Computed properties of La5InSe4 (I4/m)

The starting structure is a calculated one from the Alexandria database (agm006131754).

How was it computed?
The geometry is from r2SCAN (VASP, 450 eV cutoff) under symmetry constraints. Values from PBEsol (VASP) and the machine-learned potential PET-OMat-S follow a separate relaxation.

Computing times, on virtual CPUs of a shared Intel Xeon server
Method | k-points | One run
r2SCAN (VASP) | 6×6×6 | 2.3 min on 16 CPUs
PBEsol (VASP) | 6×6×6 | 3.2 min on 4 CPUs
TM (VASP) | 6×6×6 | 13 min on 2 CPUs
PET-OMat-S | n/a | under 1 s on 1 CPU
One run is the wall time to compute the 10-atom cell from scratch, at fixed geometry with those k-points, plus any analysis of its bands, orbitals and charges, which differs between methods.

The density of states is a broadened average over interpolated bands, and can be 20% or more from the value at the Fermi level itself. The k-mesh alone can make changes of about 3% in the density of states, so its trend here is hardly resolved.

What does the calculation predict?
Property | Method and value
Formation energy (eV/atom) | r2SCAN gives −1.930, PBEsol gives −1.685, PET-OMat-S gives −1.661
Volume per atom (Å³) | r2SCAN gives 29.95, PBEsol gives 28.57, PET-OMat-S gives 29.92
Bulk modulus (GPa) | PET-OMat-S gives 56
Density of states at E_F (states/eV per atom) | r2SCAN gives 0.45, PBEsol gives 0.49

It has no band gap in r2SCAN, and the states at the Fermi level are mainly La d and La f. PBEsol in the program GPAW has no result, as it didn't converge within the allowed steps.

What is known of its stability?
At 0 K, PET-OMat-S finds no imaginary vibration in a supercell of 80 atoms.

Where are the atoms?
The crystal is tetragonal, I4/m (No. 87), with a = 9.834 Å, c = 6.194 Å. Its sites are Se 8h (0.301, 0.102, 0); In 2b (0, 0, 1/2); La 2a (0, 0, 0), 8h (0.195, 0.398, 0).